Relaxed structures: HfZrTi2N4

Superlattices of HfZrTi2N4 and HfZrRu2N4 were built with (001) interfaces. Each has n planes of Ti and then n of Ru, and n was varied. Indices refer to the conventional cell of the ordered crystal (P2/m). Each stands free: its atoms and lattice relaxed, so the two kinds of layer share one in-plane lattice. The two pure crystals are given unstrained, in the same structure.

HfZrTi2N4 (P2/m), relaxed in r2SCAN (VASP):
{"group": "P2/m", "cell": {"a": 5.367, "b": 3.127, "c": 5.418, "beta": 109.63}, "sites": [["Hf", "1a", 0, 0, 0], ["N", "2m", 0.2626, 0, 0.7592], ["N", "2n", 0.2589, 0.5, 0.2481], ["Ti", "1e", 0.5, 0.5, 0], ["Ti", "1g", 0.5, 0, 0.5], ["Zr", "1f", 0, 0.5, 0.5]]}

HfZrTi2N4 (P2/m), relaxed in PBEsol (Quantum ESPRESSO):
{"group": "P2/m", "cell": {"a": 5.334, "b": 3.103, "c": 5.374, "beta": 109.59}, "sites": [["Hf", "1a", 0, 0, 0], ["N", "2m", 0.265, 0, 0.7589], ["N", "2n", 0.2621, 0.5, 0.2503], ["Ti", "1e", 0.5, 0.5, 0], ["Ti", "1g", 0.5, 0, 0.5], ["Zr", "1f", 0, 0.5, 0.5]]}

HfZrTiRuN4 (P2/m), 1 + 1 superlattice, relaxed in PBEsol (Quantum ESPRESSO):
{"group": "P2/m", "cell": {"a": 5.166, "b": 3.189, "c": 5.458, "beta": 110.8}, "sites": [["Hf", "1a", 0, 0, 0], ["N", "2m", 0.2624, 0, 0.7537], ["N", "2n", 0.2555, 0.5, 0.2527], ["Ru", "1e", 0.5, 0.5, 0], ["Ti", "1g", 0.5, 0, 0.5], ["Zr", "1f", 0, 0.5, 0.5]]}

HfZrTiRuN4 (Pm), 2 + 2 superlattice, relaxed in PBEsol (Quantum ESPRESSO):
{"group": "Pm", "cell": {"a": 5.114, "b": 3.192, "c": 10.314, "beta": 96.03}, "sites": [["Hf", "1a", 0.5133, 0, 0.4998], ["Hf", "1a", 0.9976, 0, 0.0002], ["N", "1a", 0.1344, 0, 0.3815], ["N", "1a", 0.4, 0, 0.1225], ["N", "1a", 0.6081, 0, 0.8802], ["N", "1a", 0.8813, 0, 0.6232], ["N", "1b", 0.1173, 0.5, 0.8711], ["N", "1b", 0.3666, 0.5, 0.6222], ["N", "1b", 0.6447, 0.5, 0.3743], ["N", "1b", 0.8505, 0.5, 0.1254], ["Ru", "1a", 0.7772, 0, 0.2511], ["Ru", "1b", 0.4723, 0.5, 0.0004], ["Ti", "1a", 0.2363, 0, 0.7409], ["Ti", "1b", 0.0126, 0.5, 0.5091], ["Zr", "1b", 0.252, 0.5, 0.2485], ["Zr", "1b", 0.7356, 0.5, 0.7496]]}

HfZrRu2N4 (P2/m), relaxed in PBEsol (Quantum ESPRESSO):
{"group": "P2/m", "cell": {"a": 4.811, "b": 3.279, "c": 5.679, "beta": 113.17}, "sites": [["Hf", "1a", 0, 0, 0], ["N", "2m", 0.2698, 0, 0.7585], ["N", "2n", 0.2679, 0.5, 0.2541], ["Ru", "1e", 0.5, 0.5, 0], ["Ru", "1g", 0.5, 0, 0.5], ["Zr", "1f", 0, 0.5, 0.5]]}
